Crystal record: Cs2AgIrCl6 (Fm-3m)

The starting structure is a calculated one from the Open Quantum Materials Database.

The geometry is from HSE06 (our DFT code, 420 eV cutoff) under symmetry constraints. Single-point runs followed with r2SCAN+SOC (our DFT code). Values from r2SCAN (our DFT code) and the machine-learned potential PET-OMat-S follow a separate relaxation.

Computing times, on virtual CPUs of a shared AMD EPYC server
Method | k-points | One run
HSE06 (our DFT code) | 5×5×5 | 43 s on 4 CPUs
HSE06 (VASP) | 2×2×2 | not given
r2SCAN (our DFT code) | 5×5×5 | 30 s on 1 CPU
mBEEF (VASP) | 5×5×5 | not given
r2SCAN+SOC (our DFT code) | 5×5×5 | 2.1 min on 2 CPUs
sX-LDA (VASP) | 3×3×3 | not given
PET-OMat-S | n/a | under 1 s on 1 CPU
One run is the wall time to compute the 10-atom cell from scratch, at fixed geometry with those k-points, plus any analysis of its bands, orbitals and charges, which differs between methods. Semilocal runs correct the energies, forces and stresses of HSE06 (VASP) for a coarse k-mesh, and a single run's time leaves them out.

Property | Method and value
Band gap (eV) | HSE06 gives 2.15, r2SCAN gives 1.05, r2SCAN+SOC gives 0.85
Formation energy (eV/atom) | HSE06 gives −1.270, r2SCAN gives −1.374, PET-OMat-S gives −1.261
Volume per atom (Å³) | HSE06 gives 27.38, r2SCAN gives 26.64, PET-OMat-S gives 27.79
Bulk modulus (GPa) | PET-OMat-S gives 28
Harmonic-mean electron mass (m_e) | r2SCAN gives 0.406, r2SCAN+SOC gives 0.444
Harmonic-mean hole mass (m_e) | r2SCAN gives 2.65, r2SCAN+SOC gives 3.64

In HSE06 the gap is direct; the valence edge is mainly Ir d and Cl p; the conduction edge is mainly Ir d and Ag s.

At 0 K, PBEsol in our DFT code finds no imaginary vibration at the zone centre.

The crystal is cubic (Fm-3m). Its primitive cell in extended XYZ format, in Å:
10
Lattice="0 5.1537 5.1537 5.1537 0 5.1537 5.1537 5.1537 0" pbc="T T T"
Cl 2.785 5.154 5.154
Cl 7.523 5.154 5.154
Cl 5.154 2.785 5.154
Cl 5.154 7.523 5.154
Cl 5.154 5.154 2.785
Cl 5.154 5.154 7.523
Ag 0 0 0
Cs 2.577 2.577 2.577
Cs 7.731 7.731 7.731
Ir 5.154 5.154 5.154

Ag has 6 Cl at 2.78 Å; Ir has 6 Cl at 2.37 Å.